Crystal record: Er2Pt2In (P4/mbm)

This crystal was derived from Y2Pt2In (P4/mbm) by replacing Y by Er.

We optimised the atoms and lattice with plane-wave PBEsol in our DFT code, keeping the symmetry. We then ran r2SCAN+SOC (VASP) on the result. For comparison we relaxed it with the machine-learned potential SevenNet-0.

Computing times, on virtual CPUs of a shared AMD EPYC server
Method | k-points | One run
PBEsol (our DFT code) | 4×4×8 | 76 s on 4 CPUs
r2SCAN+SOC (VASP) | 4×4×8 | not given
r2SCAN (our DFT code) | 4×4×8 | 1.7 min on 4 CPUs
SevenNet-0 | n/a | under 1 s on 1 CPU
One run is the wall time to compute the 10-atom cell from scratch, at fixed geometry with those k-points, plus any analysis of its bands, orbitals and charges, which differs between methods.

PBEsol: Without U the 4f levels lie too near the Fermi level. r2SCAN+SOC: Without U the 4f levels lie too near the Fermi level; the spins' axis needn't be the easy one; such a functional's orbital moments tend to be too small, by 30 to 50% in metallic Fe and Co and several times over in CoO; the orbital moments and any gap depend on which of an open shell's states the run finds, which needn't be the lowest. The density of states is a broadened average over interpolated bands, and can be 20% or more from the value at the Fermi level itself. The spins were started parallel, and another order may lie lower.

Property | Method and value
Formation energy (eV/atom) | PBEsol gives −1.017, SevenNet-0 gives −1.140
Spin moment per atom (μB) | PBEsol gives 1.02, r2SCAN+SOC gives 1.14
Volume per atom (Å³) | PBEsol gives 21.20, SevenNet-0 gives 21.92
Bulk modulus (GPa) | SevenNet-0 gives 102
Density of states at E_F (states/eV per atom) | PBEsol gives 2.68, r2SCAN+SOC gives 1.23

It has no band gap in PBEsol, and the states at the Fermi level are mainly Er f. All-electron PBEsol in the program FLEUR disagrees on the density of states at E_F, giving 6.79 states/eV per atom.

At 0 K, SevenNet-0 finds no imaginary vibration in a supercell of 20 atoms.

Tetragonal, P4/mbm (No. 127), with a = 7.562 Å, c = 3.708 Å
Er 4g (0.330, 0.170, 0)
In 2b (0, 0, 1/2)
Pt 4h (0.131, 0.369, 1/2)